Relaxed structures: SrMg

Films of SrMg with (110) faces were cut to different thicknesses. Each has the bulk's composition, and bare surfaces. The in-plane lattice was held at the bulk's, and all atoms relaxed.

The (110) surface of SrMg (Pm-3m), 8.9 Å film, relaxed in PBE (VASP):
6
Lattice="5.9174 0 0 0 4.1842 0 0 0 18.9174" pbc="T T F"
Sr 0 0 6.495
Mg 2.959 2.092 6.662
Sr 2.959 0 9.459
Mg 0 2.092 9.459
Mg 2.959 2.092 12.255
Sr 0 0 12.422

The (110) surface of SrMg (Pm-3m), 11.8 Å film, relaxed in PBE (VASP):
8
Lattice="5.9174 0 0 0 4.1842 0 0 0 21.8761" pbc="T T F"
Sr 0 0 6.396
Mg 2.959 2.092 6.791
Mg 0 2.092 9.226
Sr 2.959 0 9.557
Sr 0 0 12.319
Mg 2.959 2.092 12.65
Mg 0 2.092 15.085
Sr 2.959 0 15.48

The (110) surface of SrMg (Pm-3m), 14.8 Å film, relaxed in PBE (VASP):
10
Lattice="5.9174 0 0 0 4.1842 0 0 0 24.8347" pbc="T T F"
Sr 0 0 6.477
Mg 2.959 2.092 6.749
Mg 0 2.092 9.37
Sr 2.959 0 9.512
Sr 0 0 12.417
Mg 2.959 2.092 12.417
Sr 2.959 0 15.322
Mg 0 2.092 15.465
Mg 2.959 2.092 18.086
Sr 0 0 18.358

The (110) surface of SrMg (Pm-3m), 17.8 Å film, relaxed in PBE (VASP):
12
Lattice="5.9174 0 0 0 4.1842 0 0 0 27.7934" pbc="T T F"
Sr 0 0 6.425
Mg 2.959 2.092 6.755
Mg 0 2.092 9.31
Sr 2.959 0 9.528
Sr 0 0 12.368
Mg 2.959 2.092 12.506
Mg 0 2.092 15.288
Sr 2.959 0 15.425
Sr 0 0 18.266
Mg 2.959 2.092 18.483
Mg 0 2.092 21.039
Sr 2.959 0 21.368
